Relaxed structures: RbKDy2S4

Biaxial strain was applied to RbKDy2S4 in the (001) plane. Positive strain is tensile. Indices refer to the conventional cell of the ordered crystal (C2/m). The atoms and the rest of the lattice relaxed, so that the only stress is the imposed one.

RbKDy2S4 (C2/m), -1% biaxial strain in the (001) plane, spin-polarized, relaxed in PBE:
{"group": "C2/m", "cell": {"a": 15.084, "b": 4.036, "c": 7.102, "beta": 98.95}, "sites": [["Dy", "4i", 0.249, 0.5, 0.2507], ["K", "2d", 0, 0.5, 0.5], ["Rb", "2a", 0, 0, 0], ["S", "4i", 0.1501, 0, 0.3878], ["S", "4i", 0.1528, 0.5, 0.8813]]}

RbKDy2S4 (C2/m), -2% biaxial strain in the (001) plane, spin-polarized, relaxed in PBE:
{"group": "C2/m", "cell": {"a": 14.932, "b": 3.995, "c": 7.145, "beta": 99.13}, "sites": [["Dy", "4i", 0.2489, 0.5, 0.2508], ["K", "2d", 0, 0.5, 0.5], ["Rb", "2a", 0, 0, 0], ["S", "4i", 0.1494, 0, 0.3881], ["S", "4i", 0.1523, 0.5, 0.8813]]}

RbKDy2S4 (C2/m), -3% biaxial strain in the (001) plane, spin-polarized, relaxed in PBE:
{"group": "C2/m", "cell": {"a": 14.78, "b": 3.954, "c": 7.19, "beta": 99.38}, "sites": [["Dy", "4i", 0.2489, 0.5, 0.251], ["K", "2d", 0, 0.5, 0.5], ["Rb", "2a", 0, 0, 0], ["S", "4i", 0.1487, 0, 0.3883], ["S", "4i", 0.1518, 0.5, 0.8811]]}

RbKDy2S4 (C2/m), -3% biaxial strain in the (001) plane, other dimensions held, spin-polarized, relaxed in PBE:
{"group": "C2/m", "cell": {"a": 14.779, "b": 3.954, "c": 7.058, "beta": 98.57}, "sites": [["Dy", "4i", 0.2486, 0.5, 0.2507], ["K", "2d", 0, 0.5, 0.5], ["Rb", "2a", 0, 0, 0], ["S", "4i", 0.1481, 0, 0.3893], ["S", "4i", 0.1514, 0.5, 0.882]]}
